Relaxed structures: Sc4AlN5

Films of Sc4AlN5 with (100) faces were cut to different thicknesses. Each has the bulk's composition, and bare surfaces. Indices refer to the conventional cell of the ordered crystal (C2/m). On the cubic axes of the simpler crystal in which Al and Sc aren't told apart, (100) is of the type {211}. The in-plane lattice was held at the bulk's, and all atoms relaxed.

The (100) surface of Sc4AlN5 (C2/m), 4.5 Å film, relaxed in PBEsol (VASP):
10
Lattice="7.6179 0 0 0 3.1109 0 0 0 16.6033" pbc="T T F"
Sc 0.162 1.555 6.82
N 3.659 1.555 6.807
Sc 4.806 0 7.207
N 1.218 0 7.448
Al 2.51 1.555 8.302
N 6.319 1.555 8.302
N 3.801 0 9.155
Sc 0.214 0 9.396
N 1.36 1.555 9.796
Sc 4.857 1.555 9.784

The (100) surface of Sc4AlN5 (C2/m), 13.5 Å film, relaxed in PBEsol (VASP):
30
Lattice="7.6179 0 0 0 3.1109 0 0 0 25.6014" pbc="T T F"
Sc 0.356 1.555 6.701
N 3.68 1.555 6.828
Sc 4.824 0 7.312
N 1.287 0 7.514
N 6.441 1.555 8.095
Al 2.596 1.555 8.359
N 3.719 0 9.232
Sc 7.569 0 9.211
N 1.266 1.555 10.081
Sc 5 1.555 10.101
Sc 2.506 0 11.003
N 6.263 0 10.997
Sc 7.542 1.555 11.899
N 3.851 1.555 11.966
N 1.21 0 12.801
Al 5.019 0 12.801
N 6.188 1.555 13.636
Sc 2.497 1.555 13.703
N 3.776 0 14.604
Sc 7.533 0 14.599
N 1.154 1.555 15.52
Sc 5.039 1.555 15.5
Sc 2.47 0 16.391
N 6.32 0 16.369
Al 7.443 1.555 17.242
N 3.598 1.555 17.506
N 1.134 0 18.088
Sc 5.215 0 18.289
N 6.359 1.555 18.774
Sc 2.065 1.555 18.901

The (100) surface of Sc4AlN5 (C2/m), 18.0 Å film, relaxed in PBEsol (VASP):
40
Lattice="7.6179 0 0 0 3.1109 0 0 0 30.1005" pbc="T T F"
Sc 0.357 1.555 6.702
N 3.682 1.555 6.828
Sc 4.824 0 7.313
N 1.289 0 7.515
N 6.443 1.555 8.095
Al 2.598 1.555 8.359
N 3.72 0 9.232
Sc 7.569 0 9.211
N 1.267 1.555 10.082
Sc 5.001 1.555 10.103
Sc 2.507 0 11.002
N 6.265 0 10.998
Sc 7.543 1.555 11.898
N 3.852 1.555 11.959
N 1.208 0 12.807
Al 5.011 0 12.806
N 6.205 1.555 13.641
Sc 2.502 1.555 13.701
N 3.782 0 14.573
Sc 7.524 0 14.599
N 1.149 1.555 15.528
Sc 5.025 1.555 15.501
Sc 2.429 0 16.4
N 6.343 0 16.46
N 3.722 1.555 17.294
Al 7.538 1.555 17.294
N 1.079 0 18.142
Sc 5.005 0 18.203
Sc 2.424 1.555 19.099
N 6.283 1.555 19.102
N 3.663 0 20.018
Sc 7.547 0 19.997
N 1.21 1.555 20.868
Sc 4.98 1.555 20.89
Al 2.333 0 21.741
N 6.105 0 22.006
N 3.642 1.555 22.586
Sc 0.106 1.555 22.787
N 1.248 0 23.272
Sc 4.573 0 23.398
